Relaxed structures: PbSnSSe

In PbSnSSe, every Sn atom was replaced by Zn or Ge. Each began in the structure of PbSnSSe, and the atoms and the lattice relaxed within its symmetry.

PbSnSSe (R3m), relaxed in vdW-DF-cx (SIESTA):
{"group": "R3m", "cell": {"a": 4.241, "c": 20.721}, "sites": [["Pb", "3a", 0, 0, 0.0035], ["S", "3a", 0, 0, 0.7525], ["Se", "3a", 0, 0, 0.2475], ["Sn", "3a", 0, 0, 0.4965]]}

PbZnSSe (R3m), unstable to distortion according to a learned potential, relaxed in vdW-DF-cx (SIESTA):
{"group": "R3m", "cell": {"a": 3.921, "c": 19.917}, "sites": [["Pb", "3a", 0, 0, 0.9979], ["S", "3a", 0, 0, 0.2325], ["Se", "3a", 0, 0, 0.7635], ["Zn", "3a", 0, 0, 0.5061]]}

PbGeSSe (R3m), relaxed in vdW-DF-cx (SIESTA):
{"group": "R3m", "cell": {"a": 4.094, "c": 20.292}, "sites": [["Ge", "3a", 0, 0, 0.5014], ["Pb", "3a", 0, 0, 0.9941], ["S", "3a", 0, 0, 0.2437], ["Se", "3a", 0, 0, 0.7608]]}

PbZnSSe (R3m), held on the lattice of PbSnSSe, relaxed in PBEsol (GPAW):
{"group": "R3m", "cell": {"a": 4.182, "c": 20.485}, "sites": [["Pb", "3a", 0, 0, 0.9877], ["S", "3a", 0, 0, 0.2533], ["Se", "3a", 0, 0, 0.779], ["Zn", "3a", 0, 0, 0.48]]}

PbZnSSe (R3m), held on the lattice of PbSnSSe, relaxed in vdW-DF-cx (SIESTA):
{"group": "R3m", "cell": {"a": 4.241, "c": 20.721}, "sites": [["Pb", "3a", 0, 0, 0.0123], ["S", "3a", 0, 0, 0.7506], ["Se", "3a", 0, 0, 0.2217], ["Zn", "3a", 0, 0, 0.5154]]}
